Relaxed structures: RuO2

In RuO2, every Ru atom was replaced by Rh, Os or Ir. Each began in the structure of RuO2, and the atoms and the lattice relaxed within its symmetry.

RhO2 (P42/mnm), relaxed in PBEsol (VASP):
{"group": "P4_2/mnm", "cell": {"a": 4.465, "c": 3.079}, "sites": [["O", "4f", 0.193, 0.807, 0.5], ["Rh", "2a", 0, 0, 0]]}

OsO2 (P42/mnm), relaxed in PBEsol (VASP):
{"group": "P4_2/mnm", "cell": {"a": 4.471, "c": 3.193}, "sites": [["O", "4f", 0.1911, 0.8089, 0.5], ["Os", "2a", 0, 0, 0]]}

IrO2 (P42/mnm), relaxed in PBEsol (VASP):
{"group": "P4_2/mnm", "cell": {"a": 4.485, "c": 3.165}, "sites": [["Ir", "2a", 0, 0, 0], ["O", "4f", 0.1911, 0.8089, 0.5]]}

IrO2 (P42/mnm), relaxed in r2SCAN+rVV10 (VASP):
{"group": "P4_2/mnm", "cell": {"a": 4.493, "c": 3.177}, "sites": [["Ir", "2a", 0, 0, 0], ["O", "4f", 0.1912, 0.8088, 0.5]]}

RhO2 (P42/mnm), held on the lattice of RuO2, relaxed in PBEsol (VASP):
{"group": "P4_2/mnm", "cell": {"a": 4.466, "c": 3.094}, "sites": [["O", "4f", 0.1926, 0.8074, 0.5], ["Rh", "2a", 0, 0, 0]]}
